Relaxed structures: InGaAlAs3

In InGaAlAs3, every As atom was replaced by P or Sb. Each began in the structure of InGaAlAs3, and the atoms and the lattice relaxed within its symmetry.

InGaAlP3 (P3m1), held on the lattice of InGaAlAs3, relaxed in r2SCAN (VASP):
{"group": "P3m1", "cell": {"a": 4.109, "c": 10.108}, "sites": [["Al", "1a", 0, 0, 0.339], ["Ga", "1c", "2/3", "1/3", 0.6587], ["In", "1b", "1/3", "2/3", 0.0002], ["P", "1a", 0, 0, 0.0983], ["P", "1b", "1/3", "2/3", 0.7378], ["P", "1c", "2/3", "1/3", 0.4159]]}
